Crystal record: NaPbIrH6 (P3m1)

This crystal was derived from CsPbIrH6 (P3m1) by replacing Cs by Na.

Method
We optimised the atoms and lattice with plane-wave r2SCAN in our DFT code, keeping the symmetry. We then ran the hybrid HSE06 (VASP) and PBEsol+SOC (VASP) on the result. For comparison we relaxed it with PBEsol (our DFT code).

Computing times, on virtual CPUs of a shared AMD EPYC server
Method | k-points | One run
r2SCAN (our DFT code) | 6×6×4 | 21 s on 1 CPU
PBEsol (our DFT code) | 6×6×4 | 12 s on 1 CPU
PBEsol+SOC (VASP) | 6×6×4 | not given
mBJ (VASP) | 6×6×4 | not given
rMGGAC (VASP) | 6×6×4 | not given
HSE06 (VASP) | 3×3×3 | not given
DD-r2SCANH (VASP) | 3×3×3 | not given
RPA@r2SCAN (VASP) | n/a | not given
HSE06+BSE (VASP) | 9×9×6 | not given
One run is the wall time to compute the 9-atom cell from scratch, at fixed geometry with those k-points, plus any analysis of its bands, orbitals and charges, which differs between methods. One run of DD-r2SCANH (VASP) leaves out the run for its permittivity. The time of a method with +BSE in its name includes its semilocal bands and screening, but not the run whose gap it borrows. The RPA's time for a cell covers about twenty starts of its program, on the primitive cell and several k-meshes, which count as one run.

Structure
data_NaPbIrH6
_symmetry_space_group_name_H-M 'P3m1'
_symmetry_Int_Tables_number 156
_cell_length_a 4.957
_cell_length_b 4.957
_cell_length_c 4.985
_cell_angle_alpha 90
_cell_angle_beta 90
_cell_angle_gamma 120
loop_
_atom_site_label
_atom_site_fract_x
_atom_site_fract_y
_atom_site_fract_z
H1 0.1714 0.3428 0.5659
H2 0.0325 0.5163 0.1705
Na1 0 0 0.1601
Ir1 0.3333 0.6667 0.3804
Pb1 0.6667 0.3333 0.6205

Properties
Property | Method and value
Band gap (eV) | r2SCAN gives 2.42, HSE06 gives 2.95, PBEsol gives 1.89, PBEsol+SOC gives 1.86
Formation energy (eV/atom) | r2SCAN gives −0.172, PBEsol gives −0.154
Volume per atom (Å³) | r2SCAN gives 11.79, PBEsol gives 11.30
Mean static permittivity | r2SCAN gives 25.7, PBEsol gives 25.1
Harmonic-mean electron mass (m_e) | r2SCAN gives 0.654, PBEsol gives 0.636, PBEsol+SOC gives 0.760
Harmonic-mean hole mass (m_e) | r2SCAN gives 1.38, PBEsol gives 1.02, PBEsol+SOC gives 1.07

In r2SCAN the gap is indirect. Local-orbital LDA in the program SIESTA disagrees on the harmonic-mean hole mass, giving 0.62 m_e. Excitons were added by the Bethe-Salpeter equation (HSE06+BSE, in VASP), on r2SCAN bands moved rigidly to the gap of HSE06. In tests, such excitons' binding energies lay 10 to 90% above those of published calculations. The ions are held still. In a polar crystal their screening weakens the real binding, at times severalfold if it is well under 1 eV. The equation's k-mesh and limited bands can put its refractive index 5% off, or 10% near the absorption edge. HSE06's gap is often 1 to 3 eV too narrow in a wide-gap crystal, and about 1 eV in a thin film, which puts the excitons too low by as much, and an index up to 15% too high. In HSE06+BSE, the lowest direct exciton's binding energy is 0.41 eV, the lowest bright exciton's energy is 2.86 eV and the mean refractive index at 589 nm is 2.74. The binding energy counts from the smallest direct gap, and that exciton is bright.

Stability
At 0 K, r2SCAN finds no imaginary vibration at the zone centre, though PBEsol finds almost no stiffness against one strain. The RPA's numerical error is about 5 meV per atom in a crystal with a clear gap and 15 in one without, or at times three times that, so it doesn't resolve smaller differences. In RPA@r2SCAN (VASP), at the r2SCAN geometry, this crystal's formation energy from the elements is −0.071 eV/atom.